Relaxed structures: Sb2Se2Te

A uniaxial stress strained Sb2Se2Te along [11-20]. Positive strain is tensile. The atoms and the rest of the lattice relaxed, so that the only stress is the imposed one.

Sb2Se2Te (R-3m), relaxed in HSE06+D3 (VASP):
{"group": "R-3m", "cell": {"a": 4.09, "c": 29.691}, "sites": [["Sb", "6c", 0, 0, 0.4024], ["Se", "6c", 0, 0, 0.2143], ["Te", "3a", 0, 0, 0]]}

Sb2Se2Te (R-3m), relaxed in rVV10 (our DFT code):
{"group": "R-3m", "cell": {"a": 4.222, "c": 29.17}, "sites": [["Sb", "6c", 0, 0, 0.4053], ["Se", "6c", 0, 0, 0.2092], ["Te", "3a", 0, 0, 0]]}

Sb2Se2Te (R-3m), relaxed in LDA (VASP):
{"group": "R-3m", "cell": {"a": 4.09, "c": 28.082}, "sites": [["Sb", "6c", 0, 0, 0.4057], ["Se", "6c", 0, 0, 0.2071], ["Te", "3a", 0, 0, 0]]}

Sb2Se2Te (R-3m), -2% uniaxial strain along [11-20], relaxed in HSE06+D3 (VASP):
{"group": "C2/m", "cell": {"a": 7.122, "b": 4.007, "c": 10.282, "beta": 103.98}, "sites": [["Sb", "4i", 0.0998, 0.5, 0.7935], ["Se", "4i", 0.215, 0, 0.6433], ["Te", "2a", 0, 0, 0]]}

Sb2Se2Te (R-3m), -2% uniaxial strain along [11-20], relaxed in rVV10 (our DFT code):
{"group": "C2/m", "cell": {"a": 7.353, "b": 4.138, "c": 10.132, "beta": 104.68}, "sites": [["Sb", "4i", 0.096, 0.5, 0.7846], ["Se", "4i", 0.2094, 0, 0.628], ["Te", "2a", 0, 0, 0]]}

Sb2Se2Te (R-3m), -2% uniaxial strain along [11-20], relaxed in LDA (VASP):
{"group": "C2/m", "cell": {"a": 7.127, "b": 4.008, "c": 9.752, "beta": 104.73}, "sites": [["Sb", "4i", 0.0955, 0.5, 0.7834], ["Se", "4i", 0.2078, 0, 0.6216], ["Te", "2a", 0, 0, 0]]}

Sb2Se2Te (R-3m), -1% uniaxial strain along [11-20], relaxed in HSE06+D3 (VASP):
{"group": "C2/m", "cell": {"a": 7.104, "b": 4.048, "c": 10.227, "beta": 103.72}, "sites": [["Sb", "4i", 0.0986, 0.5, 0.7932], ["Se", "4i", 0.2145, 0, 0.643], ["Te", "2a", 0, 0, 0]]}

Sb2Se2Te (R-3m), -1% uniaxial strain along [11-20], relaxed in rVV10 (our DFT code):
{"group": "C2/m", "cell": {"a": 7.333, "b": 4.18, "c": 10.078, "beta": 104.37}, "sites": [["Sb", "4i", 0.0953, 0.5, 0.7843], ["Se", "4i", 0.2093, 0, 0.6279], ["Te", "2a", 0, 0, 0]]}

Sb2Se2Te (R-3m), -1% uniaxial strain along [11-20], relaxed in LDA (VASP):
{"group": "C2/m", "cell": {"a": 7.105, "b": 4.049, "c": 9.705, "beta": 104.47}, "sites": [["Sb", "4i", 0.0948, 0.5, 0.7831], ["Se", "4i", 0.2074, 0, 0.6215], ["Te", "2a", 0, 0, 0]]}

Sb2Se2Te (R-3m), +1% uniaxial strain along [11-20], relaxed in HSE06+D3 (VASP):
{"group": "C2/m", "cell": {"a": 7.062, "b": 4.13, "c": 10.122, "beta": 103.11}, "sites": [["Sb", "4i", 0.0967, 0.5, 0.7927], ["Se", "4i", 0.2141, 0, 0.6428], ["Te", "2a", 0, 0, 0]]}

Sb2Se2Te (R-3m), +1% uniaxial strain along [11-20], relaxed in rVV10 (our DFT code):
{"group": "C2/m", "cell": {"a": 7.293, "b": 4.264, "c": 9.971, "beta": 103.77}, "sites": [["Sb", "4i", 0.0942, 0.5, 0.7838], ["Se", "4i", 0.2091, 0, 0.6275], ["Te", "2a", 0, 0, 0]]}

Sb2Se2Te (R-3m), +1% uniaxial strain along [11-20], relaxed in r2SCAN+D3(BJ) (our DFT code):
{"group": "C2/m", "cell": {"a": 7.101, "b": 4.153, "c": 10.059, "beta": 103.24}, "sites": [["Sb", "4i", 0.0962, 0.5, 0.7905], ["Se", "4i", 0.2128, 0, 0.6381], ["Te", "2a", 0, 0, 0]]}

Sb2Se2Te (R-3m), +1% uniaxial strain along [11-20], relaxed in LDA (VASP):
{"group": "C2/m", "cell": {"a": 7.064, "b": 4.131, "c": 9.605, "beta": 103.84}, "sites": [["Sb", "4i", 0.0938, 0.5, 0.7827], ["Se", "4i", 0.2069, 0, 0.6213], ["Te", "2a", 0, 0, 0]]}

Sb2Se2Te (R-3m), +2% uniaxial strain along [11-20], relaxed in HSE06+D3 (VASP):
{"group": "C2/m", "cell": {"a": 7.041, "b": 4.171, "c": 10.078, "beta": 102.79}, "sites": [["Sb", "4i", 0.0958, 0.5, 0.7925], ["Se", "4i", 0.2139, 0, 0.6429], ["Te", "2a", 0, 0, 0]]}

Sb2Se2Te (R-3m), +2% uniaxial strain along [11-20], relaxed in rVV10 (our DFT code):
{"group": "C2/m", "cell": {"a": 7.271, "b": 4.307, "c": 9.919, "beta": 103.44}, "sites": [["Sb", "4i", 0.0936, 0.5, 0.7835], ["Se", "4i", 0.2091, 0, 0.6273], ["Te", "2a", 0, 0, 0]]}

Sb2Se2Te (R-3m), +2% uniaxial strain along [11-20], relaxed in r2SCAN+D3(BJ) (our DFT code):
{"group": "C2/m", "cell": {"a": 7.08, "b": 4.194, "c": 10.006, "beta": 102.92}, "sites": [["Sb", "4i", 0.0954, 0.5, 0.7901], ["Se", "4i", 0.2127, 0, 0.6379], ["Te", "2a", 0, 0, 0]]}

Sb2Se2Te (R-3m), +2% uniaxial strain along [11-20], relaxed in LDA (VASP):
{"group": "C2/m", "cell": {"a": 7.042, "b": 4.172, "c": 9.554, "beta": 103.52}, "sites": [["Sb", "4i", 0.0933, 0.5, 0.7824], ["Se", "4i", 0.2067, 0, 0.6212], ["Te", "2a", 0, 0, 0]]}

Sb2Se2Te (R-3m), +2% uniaxial strain along [11-20], other dimensions held, relaxed in HSE06+D3 (VASP):
{"group": "C2/m", "cell": {"a": 7.082, "b": 4.171, "c": 10.181, "beta": 103.41}, "sites": [["Sb", "4i", 0.0942, 0.5, 0.794], ["Se", "4i", 0.2112, 0, 0.6459], ["Te", "2a", 0, 0, 0]]}

Sb2Se2Te (R-3m), +2% uniaxial strain along [11-20], other dimensions held, relaxed in rVV10 (our DFT code):
{"group": "C2/m", "cell": {"a": 7.313, "b": 4.307, "c": 10.024, "beta": 104.07}, "sites": [["Sb", "4i", 0.0923, 0.5, 0.7845], ["Se", "4i", 0.2069, 0, 0.6296], ["Te", "2a", 0, 0, 0]]}

Sb2Se2Te (R-3m), +2% uniaxial strain along [11-20], other dimensions held, relaxed in r2SCAN+D3(BJ) (our DFT code):
{"group": "C2/m", "cell": {"a": 7.122, "b": 4.194, "c": 10.113, "beta": 103.58}, "sites": [["Sb", "4i", 0.0937, 0.5, 0.7916], ["Se", "4i", 0.2099, 0, 0.6408], ["Te", "2a", 0, 0, 0]]}

Sb2Se2Te (R-3m), +2% uniaxial strain along [11-20], other dimensions held, relaxed in LDA (VASP):
{"group": "C2/m", "cell": {"a": 7.084, "b": 4.172, "c": 9.655, "beta": 104.16}, "sites": [["Sb", "4i", 0.0921, 0.5, 0.7835], ["Se", "4i", 0.2048, 0, 0.6237], ["Te", "2a", 0, 0, 0]]}
